Crystal record: SnBiS (C2/m)

This crystal was modelled from GeSbS (C2/m) by replacing Sb by Bi, then replacing Ge by Sn.

Method
We optimised the atoms and lattice with plane-wave r2SCAN+rVV10 in VASP, keeping the symmetry. We then ran the hybrid HSE06 (VASP) on the result.

Computing times, on virtual CPUs of a shared AMD EPYC server
Method | k-points | One run
r2SCAN+rVV10 (VASP) | 11×6×11 | 4 min on 16 CPUs
MS0 (VASP) | 11×6×11 | 4.3 min on 8 CPUs
revTPSS (VASP) | 11×6×11 | 7.1 min on 2 CPUs
HSE06 (VASP) | 10×6×10 | 2.3 h on 16 CPUs
One run is the wall time to compute the 6-atom cell from scratch, at fixed geometry with those k-points, plus any analysis of its bands, orbitals and charges, which differs between methods. HSE06 (VASP) takes its exact exchange from every second k-point along each axis.

A machine-learned potential finds that this structure, once disturbed, distorts and gains at least 12 meV per atom. The formation energy's elemental references include the S8 molecule. HSE06 tends to make a metal's bands too wide and its moments too large, so a GGA is often nearer to measurement. The density of states is a broadened average over interpolated bands, and can be 20% or more from the value at the Fermi level itself.

Properties
Formation energy (eV/atom): r2SCAN+rVV10 gives −0.210
Volume per atom (Å³): r2SCAN+rVV10 gives 30.14
Density of states at E_F (states/eV per atom): r2SCAN+rVV10 gives 0.21, HSE06 gives 0.14

It has no band gap in r2SCAN+rVV10. It has none in HSE06 either.

Structure
The crystal is monoclinic (C2/m). Its primitive cell in JSON:
{"lattice_angstrom": [[0.0, 3.5201, 0.0], [-2.9344, 0.0, 6.7707], [7.6546, -1.7601, -0.157]], "species": ["S", "S", "Sn", "Sn", "Bi", "Bi"], "fractional": [[0.3585, 0.7761, 0.7171], [0.6415, 0.2239, 0.2829], [0.0738, 0.3543, 0.1476], [0.9262, 0.6457, 0.8524], [0.1387, 0.7919, 0.2774], [0.8613, 0.2081, 0.7226]]}